Relaxed structures: InGaSe3

One point defect at a time was put into InGaSe3: Se vacancy (next to 1 Ga and 1 In); Ga-on-In antisite. The perfect cell has 30 atoms. Its lattice was held, and the atoms relaxed.

InGaSe3 (Cc), relaxed in r2SCAN+D4:
{"group": "Cc", "cell": {"a": 6.934, "b": 11.962, "c": 6.961, "beta": 111.03}, "sites": [["Ga", "4a", 0.0284, 0.2531, 0.5005], ["In", "4a", 0.0005, 0.0895, 0.0014], ["Se", "4a", 0.1115, 0.4141, 0.3559], ["Se", "4a", 0.1492, 0.268, 0.879], ["Se", "4a", 0.1754, 0.0863, 0.4039]]}

A neutral Se vacancy (next to 1 Ga and 1 In) in InGaSe3 (Cc), 30-atom cell, relaxed in HSE06:
29
Lattice="-0.9843 -6.0693 -6.5393 -0.9843 6.0693 -6.5393 9.5256 0 -6.5672" pbc="T T T"
In 6.86 -1.376 -16.307
Se 5.252 0.753 -15.778
In 5.052 1.082 -13.168
Ga 8.321 3.036 -13.176
In 8.512 -5.029 -13.113
Ga 4.817 -3.066 -13.123
Se 3.61 -1.019 -12.478
Se 3.64 3.192 -12.357
Se 7.15 5.008 -12.354
Se 7.176 -2.874 -12.347
Se 0.352 1.101 -12.167
Se 7.373 1.13 -12.178
Ga 7.107 -3.118 -9.885
In 3.722 -1.097 -9.862
Ga 3.623 3.11 -9.868
Ga -0.327 -2.857 -9.831
Se 2.41 1.09 -9.142
Se -1.052 2.89 -9.058
Se 2.047 -2.995 -9.025
Se 5.949 2.849 -9.023
Se 2.654 5.047 -8.951
Se 6.022 -1.322 -8.83
Ga 2.241 -3.008 -6.549
In 2.542 1.142 -6.509
Se 1.054 -0.964 -5.907
Se 1.098 3.249 -5.745
Se 4.839 1.172 -5.476
In 1.273 -1.025 -3.285
Se -0.267 1.008 -2.611

A neutral Se vacancy (next to 1 Ga and 1 In) in InGaSe3 (Cc), 30-atom cell, relaxed in PBEsol:
29
Lattice="-0.971 -5.9513 -6.461 -0.971 5.9513 -6.461 9.3451 0 -6.4808" pbc="T T T"
In 6.731 -1.319 -16.087
Se 5.053 0.75 -15.619
Ga 4.731 -3.02 -12.954
In 4.933 1.06 -13.004
Ga 8.166 2.96 -12.999
In 8.339 -4.94 -12.945
Se 3.441 -1.011 -12.353
Se 7.075 -2.735 -12.206
Se 3.61 3.226 -12.223
Se 6.923 4.893 -12.202
Se 0.377 1.008 -11.994
Se 7.258 1.026 -12.007
Ga 6.986 -3.032 -9.752
Ga -0.304 -2.785 -9.704
In 3.65 -1.066 -9.741
Ga 3.564 3.072 -9.741
Se 2.278 1.089 -9.05
Se -0.991 2.743 -8.961
Se 2.051 -3.032 -8.927
Se 5.869 2.714 -8.927
Se 2.633 5.035 -8.83
Se 5.952 -1.209 -8.688
Ga 2.211 -2.959 -6.455
In 2.494 1.11 -6.423
Se 0.945 -0.956 -5.861
Se 1.116 3.265 -5.689
Se 4.779 1.092 -5.351
In 1.237 -1 -3.243
Se -0.354 0.992 -2.602

A neutral Se vacancy (next to 1 Ga and 1 In) in InGaSe3 (Cc), 30-atom cell, relaxed in r2SCAN:
29
Lattice="-0.9829 -6.0358 -6.531 -0.9829 6.0358 -6.531 9.4928 0 -6.556" pbc="T T T"
In 6.847 -1.344 -16.262
Se 5.196 0.767 -15.767
In 8.474 -5.009 -13.091
Ga 4.803 -3.056 -13.104
In 5.018 1.076 -13.149
Ga 8.29 3.005 -13.145
Se 3.571 -1.026 -12.465
Se 7.156 -2.837 -12.33
Se 3.629 3.201 -12.339
Se 7.104 4.964 -12.326
Se 0.36 1.062 -12.157
Se 7.355 1.079 -12.18
Ga 7.084 -3.084 -9.865
Ga -0.314 -2.831 -9.807
In 3.709 -1.084 -9.844
Ga 3.614 3.108 -9.848
Se 2.379 1.1 -9.134
Se 2.058 -3.009 -9.012
Se 5.934 2.824 -9.013
Se -1.046 2.851 -9.041
Se 2.651 5.053 -8.947
Se 6.025 -1.266 -8.829
Ga 2.236 -3.004 -6.533
In 2.532 1.13 -6.497
Se 1.026 -0.973 -5.91
Se 1.098 3.247 -5.733
Se 4.84 1.135 -5.478
In 1.262 -1.019 -3.281
Se -0.287 1.011 -2.612

A neutral Se vacancy (next to 1 Ga and 1 In) in InGaSe3 (Cc), 30-atom cell, relaxed in r2SCAN+D4:
29
Lattice="-0.9803 -5.9812 -6.4956 -0.9803 5.9812 -6.4956 9.4211 0 -6.5135" pbc="T T T"
In 6.798 -1.306 -16.153
Se 5.12 0.771 -15.683
In 4.966 1.063 -13.07
Ga 8.224 2.963 -13.061
In 8.401 -4.972 -13.012
Ga 4.765 -3.039 -13.029
Se 3.51 -1.026 -12.397
Se 7.107 -2.79 -12.263
Se 3.605 3.196 -12.273
Se 7.022 4.907 -12.244
Se 0.355 1.019 -12.083
Se 7.305 1.022 -12.119
Ga 7.031 -3.038 -9.803
In 3.68 -1.067 -9.784
Ga 3.588 3.096 -9.788
Ga -0.307 -2.788 -9.743
Se 2.333 1.101 -9.086
Se 2.055 -3.008 -8.964
Se -1.034 2.8 -8.995
Se 5.898 2.787 -8.968
Se 2.633 5.045 -8.897
Se 5.993 -1.209 -8.774
Ga 2.219 -2.99 -6.491
In 2.509 1.115 -6.457
Se 0.99 -0.973 -5.886
Se 1.096 3.236 -5.702
Se 4.813 1.092 -5.443
In 1.246 -1.007 -3.264
Se -0.309 1.008 -2.602

A neutral Ga-on-In antisite in InGaSe3 (Cc), 30-atom cell, relaxed in HSE06:
30
Lattice="-0.9843 -6.0693 -6.5393 -0.9843 6.0693 -6.5393 9.5256 0 -6.5672" pbc="T T T"
In 6.32 -1.118 -16.384
Se 4.88 1.004 -15.737
Ga 8.378 2.981 -13.157
Ga 4.75 -3.059 -13.089
In 5.037 1.089 -13.108
Se 7.173 5.011 -12.472
Se 3.582 -1.004 -12.418
Se 7.103 -2.896 -12.309
Se 3.676 3.196 -12.258
Se 7.386 1.087 -12.191
Se 0.353 1.208 -12.097
Ga 0.108 -3.057 -9.868
Ga 7.063 -3.023 -9.842
In 3.773 -1.063 -9.792
Ga 3.552 3.053 -9.789
Se -1.088 2.869 -9.059
Se 2.442 -3.216 -9.026
Se 2.349 1.041 -9.033
Se 5.896 2.861 -9.009
Se -0.847 -1.133 -8.925
Se 6.113 -1.118 -8.857
Se 2.597 4.986 -8.872
In -0.976 -4.97 -6.556
Ga 2.328 -2.992 -6.573
Ga 2.525 1.095 -6.571
Se 1.19 -0.901 -5.958
Se 1.221 3.076 -5.81
Se 4.683 1.105 -5.643
In 1.268 -1.072 -3.327
Se -0.165 1.028 -2.638

A neutral Ga-on-In antisite in InGaSe3 (Cc), 30-atom cell, relaxed in PBEsol:
30
Lattice="-0.971 -5.9513 -6.461 -0.971 5.9513 -6.461 9.3451 0 -6.4808" pbc="T T T"
In 6.189 -1.092 -16.178
Se 4.692 0.996 -15.573
Ga 8.223 2.913 -12.985
Ga 4.666 -3.012 -12.921
In 4.924 1.066 -12.949
Se 3.415 -0.995 -12.293
Se 6.943 4.904 -12.337
Se 7.008 -2.75 -12.169
Se 3.646 3.227 -12.122
Se 7.27 0.995 -12.013
Se 0.375 1.121 -11.909
Ga 0.112 -2.989 -9.741
Ga 6.942 -2.954 -9.711
In 3.692 -1.04 -9.676
Ga 3.497 3.006 -9.664
Se -1.028 2.726 -8.965
Se 2.435 -3.241 -8.928
Se 2.22 1.033 -8.945
Se 5.827 2.716 -8.91
Se -0.799 -1.04 -8.792
Se 6.026 -1.034 -8.709
Se 2.577 4.953 -8.725
In -0.964 -4.878 -6.475
Ga 2.296 -2.945 -6.487
Ga 2.463 1.071 -6.491
Se 1.077 -0.891 -5.913
Se 1.235 3.097 -5.751
Se 4.614 1.019 -5.539
In 1.239 -1.047 -3.286
Se -0.252 1.019 -2.628

A neutral Ga-on-In antisite in InGaSe3 (Cc), 30-atom cell, relaxed in r2SCAN:
30
Lattice="-0.9829 -6.0358 -6.531 -0.9829 6.0358 -6.531 9.4928 0 -6.556" pbc="T T T"
In 6.293 -1.108 -16.356
Se 4.838 1.012 -15.722
Ga 4.734 -3.053 -13.064
In 5.012 1.08 -13.088
Ga 8.351 2.953 -13.132
Se 7.125 4.97 -12.455
Se 3.545 -1.01 -12.405
Se 7.084 -2.859 -12.29
Se 7.371 1.045 -12.186
Se 3.669 3.2 -12.238
Se 0.365 1.17 -12.086
Ga 0.11 -3.032 -9.85
Ga 7.04 -2.995 -9.822
In 3.753 -1.051 -9.775
Ga 3.542 3.047 -9.768
Se 2.439 -3.219 -9.011
Se 2.317 1.049 -9.02
Se -1.081 2.833 -9.047
Se 5.881 2.824 -8.993
Se -0.831 -1.095 -8.923
Se 6.103 -1.079 -8.851
Se 2.599 4.989 -8.864
Ga 2.325 -2.986 -6.559
Ga 2.511 1.086 -6.56
In -0.976 -4.948 -6.543
Se 1.167 -0.904 -5.957
Se 1.224 3.075 -5.801
Se 4.671 1.07 -5.64
In 1.26 -1.062 -3.321
Se -0.186 1.034 -2.637

A neutral Ga-on-In antisite in InGaSe3 (Cc), 30-atom cell, relaxed in r2SCAN+D4:
30
Lattice="-0.9803 -5.9812 -6.4956 -0.9803 5.9812 -6.4956 9.4211 0 -6.5135" pbc="T T T"
In 6.236 -1.094 -16.258
Se 4.768 1.01 -15.638
Ga 8.286 2.917 -13.051
Ga 4.697 -3.037 -12.987
In 4.965 1.067 -13.012
Se 7.041 4.919 -12.384
Se 3.489 -1.009 -12.337
Se 7.038 -2.811 -12.223
Se 3.646 3.195 -12.171
Se 7.319 1.004 -12.111
Se 0.368 1.124 -12.015
Ga 0.106 -2.993 -9.792
Ga 6.989 -2.958 -9.762
In 3.72 -1.038 -9.717
Ga 3.515 3.031 -9.709
Se 2.427 -3.211 -8.964
Se 2.274 1.047 -8.972
Se -1.068 2.787 -9.002
Se -0.822 -1.052 -8.872
Se 5.844 2.775 -8.945
Se 6.065 -1.038 -8.795
Se 2.582 4.972 -8.802
In -0.972 -4.908 -6.505
Ga 2.308 -2.97 -6.519
Ga 2.485 1.073 -6.521
Se 1.129 -0.903 -5.928
Se 1.221 3.069 -5.771
Se 4.642 1.027 -5.604
In 1.248 -1.048 -3.3
Se -0.21 1.034 -2.626
